Relaxed structures: TiSiC2

Biaxial strain was applied to TiSiC2 in the (0001) plane. Positive strain is tensile. Indices refer to the conventional cell of the ordered crystal (P3m1). The atoms and the rest of the lattice relaxed, so that the only stress is the imposed one.

TiSiC2 (P3m1), -2% biaxial strain in the (0001) plane, relaxed in PBE (VASP):
{"group": "P3m1", "cell": {"a": 3.184, "c": 5.266}, "sites": [["C", "1b", "1/3", "2/3", 0.8589], ["C", "1c", "2/3", "1/3", 0.3971], ["Si", "1b", "1/3", "2/3", 0.4997], ["Ti", "1c", "2/3", "1/3", 0.9943]]}

TiSiC2 (P3m1), -1% biaxial strain in the (0001) plane, relaxed in PBE (VASP):
{"group": "P3m1", "cell": {"a": 3.217, "c": 5.214}, "sites": [["C", "1b", "1/3", "2/3", 0.8617], ["C", "1c", "2/3", "1/3", 0.3981], ["Si", "1b", "1/3", "2/3", 0.4991], ["Ti", "1c", "2/3", "1/3", 0.9911]]}

TiSiC2 (P3m1), +1% biaxial strain in the (0001) plane, relaxed in PBE (VASP):
{"group": "P3m1", "cell": {"a": 3.281, "c": 5.098}, "sites": [["C", "1b", "1/3", "2/3", 0.868], ["C", "1c", "2/3", "1/3", 0.4006], ["Si", "1b", "1/3", "2/3", 0.4978], ["Ti", "1c", "2/3", "1/3", 0.9837]]}

TiSiC2 (P3m1), +2% biaxial strain in the (0001) plane, relaxed in PBE (VASP):
{"group": "P3m1", "cell": {"a": 3.314, "c": 5.034}, "sites": [["C", "1b", "1/3", "2/3", 0.8715], ["C", "1c", "2/3", "1/3", 0.4022], ["Si", "1b", "1/3", "2/3", 0.4968], ["Ti", "1c", "2/3", "1/3", 0.9795]]}

TiSiC2 (P3m1), +2% biaxial strain in the (0001) plane, other dimensions held, relaxed in PBE (VASP):
{"group": "P3m1", "cell": {"a": 3.314, "c": 5.158}, "sites": [["C", "1b", "1/3", "2/3", 0.8676], ["C", "1c", "2/3", "1/3", 0.3996], ["Si", "1b", "1/3", "2/3", 0.499], ["Ti", "1c", "2/3", "1/3", 0.9838]]}
